Hexagonal CaCrZn6Al3 from first principles

The starting structure is that of CaNiAl9 (P63/mmc), with Ni replaced by Cr, and the Al on one of its sites replaced by Zn.

VASP relaxed the atoms and the lattice in PBE, with PBE PAW potentials (Al, Ca_pv, Cr_pv, Zn), a 520 eV cutoff, Gaussian smearing of 0.1 eV and 4×4×3 k-points along the computed cell's own vectors. The spins are collinear and spin–orbit coupling is left out, so no moment has an orbital part. An atom's moment is the part within a sphere round it, so the atoms' moments needn't add up to the cell's. In a test, such moments on V to Ni lay typically 0.2 to 0.4 μB from measured ordered moments. In a test, a search of spin orders like the one below ended with antiparallel spins for three in four known antiferromagnets, and with parallel ones for seven in eight ferromagnets.

Computing times, on virtual CPUs of a shared Intel Xeon server
Method | k-points | Work | Runs | Total CPU time
PBE (VASP) | 4×4×3 | 1 cell of 22 atoms, relaxed | 7 | 1.7 h
A total includes any relaxation, mostly from another method's geometry, and further runs for band edges, spin states, other properties or references, whose cells and meshes can differ.

The PBE formation energy is against the pure elements, each relaxed by the same method, and has no fitted corrections. In a test on known compounds, such values lay typically 0.05 eV per atom from measured enthalpies, and over 0.18 in one case of ten. It doesn't show whether the crystal is stable against other compounds.

The crystal is hexagonal (P63/mmc). Its 22-atom cell in fractional coordinates:
a, b, c = 7.152, 7.152, 8.69 Å; α, β, γ = 90°, 90°, 120°
Al 0.925 0.4625 0.75
Al 0.4625 0.925 0.25
Al 0.4625 0.5375 0.25
Al 0.5375 0.4625 0.75
Al 0.5375 0.075 0.75
Al 0.075 0.5375 0.25
Ca 0 0 0.75
Ca 0 0 0.25
Cr 0.6667 0.3333 0.25
Cr 0.3333 0.6667 0.75
Zn 0.407 0.2035 0.0185
Zn 0.2035 0.407 0.5185
Zn 0.2035 0.7965 0.5185
Zn 0.7965 0.2035 0.0185
Zn 0.7965 0.593 0.0185
Zn 0.593 0.7965 0.9815
Zn 0.2035 0.407 0.9815
Zn 0.593 0.7965 0.5185
Zn 0.2035 0.7965 0.9815
Zn 0.7965 0.2035 0.4815
Zn 0.407 0.2035 0.4815
Zn 0.7965 0.593 0.4815

Spin moments in μB, in the same order of atoms:
PBE: 0.01 −0.01 −0.01 0.01 0.01 −0.01 0.02 −0.02 2.63 −2.63 −0.01 0.01 0.01 −0.01 −0.01 0.01 0.01 0.01 0.01 −0.01 −0.01 −0.01

Property | Method and value
Net spin moment of the 22-atom cell | PBE gives 0.00 μB
Formation energy | PBE gives −0.046 eV/atom
Volume | PBE gives 17.50 Å³ per atom

In PBE the state given has antiparallel spins that cancel, and no gap or one of under 0.1 eV. Its spins started with sizes of 3 μB on Cr. The crystal was first relaxed from a start with parallel spins, and one other pattern of signs was then tried at that geometry. That lay 28 meV per atom of Cr below the first state, so it was relaxed in its turn and is the one given. The first had parallel spins, with a net moment of 4.89 μB for this cell. An order that wasn't tried may lie lower. The relaxation kept the symmetry of the atoms and their starting spins. Any distortions of under 0.02 Å were then averaged out.